CoPtAuCu (Pmm2)

The starting structure is that of NiPt (P4/mmm), with Ni replaced by equal parts of Co and Cu and half of the Pt replaced by Au in one ordered arrangement.

The DFT code relaxed the cell in PBE, with the DFT code's soft PAW datasets, plane waves to 420 eV, Gaussian smearing of 0.1 eV. A copy was also relaxed with the machine-learned potential SevenNet-0.

Computing times, on virtual CPUs of a shared Intel Xeon (Granite Rapids) server
Method | k-points | One run
PBE | 14×11×7 | 50 s on 8 CPUs
SevenNet-0 | n/a | under 1 s on 1 CPU
One run is the wall time to compute the 4-atom cell from scratch, at fixed geometry with those k-points, plus any analysis of its bands, orbitals and charges, which differs between methods.

The density of states is a broadened average over interpolated bands, and can be 20% or more from the value at the Fermi level itself. The Fermi velocity is from interpolated bands, which at times puts it 10 to 20% too low. Bulk CoPtAuCu was computed with parallel spins. At its relaxed geometry under PBE, the lower of two antiparallel starts ends within 15 meV per magnetic atom, so the true order is left open.

Formation energy (eV/atom): PBE gives 0.005, SevenNet-0 gives 0.033
Spin moment per atom (μB): PBE gives 0.58
Volume per atom (Å³): PBE gives 14.30, SevenNet-0 gives 14.39
Bulk modulus (GPa): SevenNet-0 gives 155
Density of states at E_F (states/eV per atom): PBE gives 0.91
Mean Fermi velocity (10⁵ m/s): PBE gives 2.8

It has no band gap in PBE, and the states at the Fermi level are mainly Co d.

At 0 K, SevenNet-0 finds it unstable, with imaginary vibration in a supercell of 64 atoms (down to 34i cm⁻¹).

The crystal is orthorhombic (Pmm2). Its primitive cell in JSON:
{"lattice_angstrom": [[2.7857, 0.0, 0.0], [0.0, 3.6704, 0.0], [0.0, 0.0, 5.5939]], "species": ["Co", "Cu", "Pt", "Au"], "fractional": [[0.5, 0.5, 0.2722], [0.5, 0.5, 0.7411], [0.0, 0.0, 0.4905], [0.0, 0.0, 0.9961]]}